CoTi2Ge2 (P4/mbm)

The starting structure is a calculated one from the Alexandria database (agm003022605).

Method
Our DFT code relaxed the cell in r2SCAN, with our DFT code's soft PAW datasets, plane waves to 500 eV, Gaussian smearing of 0.1 eV. That geometry also served for the hybrid HSE06 (our DFT code). A copy was also relaxed with PBEsol (our DFT code) and the machine-learned potential PET-OMat-S.

Computing times, on virtual CPUs of a shared AMD EPYC server
Method | k-points | One run
r2SCAN (our DFT code) | 5×5×8 | 40 s on 1 CPU
r2SCAN (GPAW) | 5×5×8 | not given
PBEsol (our DFT code) | 5×5×8 | 25 s on 1 CPU
r2SCAN+rVV10 (our DFT code) | 5×5×8 | 29 s on 1 CPU
HSE06 (our DFT code) | 5×5×8 | 49 s on 6 CPUs
PET-OMat-S | n/a | under 1 s on 1 CPU
One run is the wall time to compute the 10-atom cell from scratch, at fixed geometry with those k-points, plus any analysis of its bands, orbitals and charges, which differs between methods.

The properties listed below are for a state with no moment on Co. HSE06 tends to make a metal's bands too wide and its moments too large, so a GGA is often nearer to measurement. The density of states is a broadened average over interpolated bands, and can be 20% or more from the value at the Fermi level itself.

Properties
Property | r2SCAN | HSE06 | PBEsol | PET-OMat-S
Formation energy (eV/atom) | −0.517 | n/a | −0.614 | −0.537
Volume per atom (Å³) | 14.58 | n/a | 14.35 | 14.93
Bulk modulus (GPa) | n/a | n/a | 164 | 146
Density of states at E_F (states/eV per atom) | 0.52 | 0.34 | 0.57 | n/a
Shear modulus (GPa) | n/a | n/a | 101 | 85
Debye temperature from elasticity (K) | n/a | n/a | 518 | 479
Highest phonon at Γ (cm⁻¹) | n/a | n/a | 335 | 317

It has no band gap in r2SCAN, and the states at the Fermi level are mainly Ti d and Co d. It has none in HSE06 either.

Stability
At 0 K, PBEsol finds no imaginary vibration at the zone centre.

Structure
The crystal is tetragonal (P4/mbm). Its primitive cell in extended XYZ format, in Å:
10
Lattice="6.0823 0 0 0 6.0823 0 0 0 3.9409" pbc="T T T"
Ti 0.998 4.04 0
Ti 5.084 2.043 0
Ti 2.043 0.998 0
Ti 4.04 5.084 0
Co 0 0 1.97
Co 3.041 3.041 1.97
Ge 2.16 5.201 1.97
Ge 3.922 0.881 1.97
Ge 0.881 2.16 1.97
Ge 5.201 3.922 1.97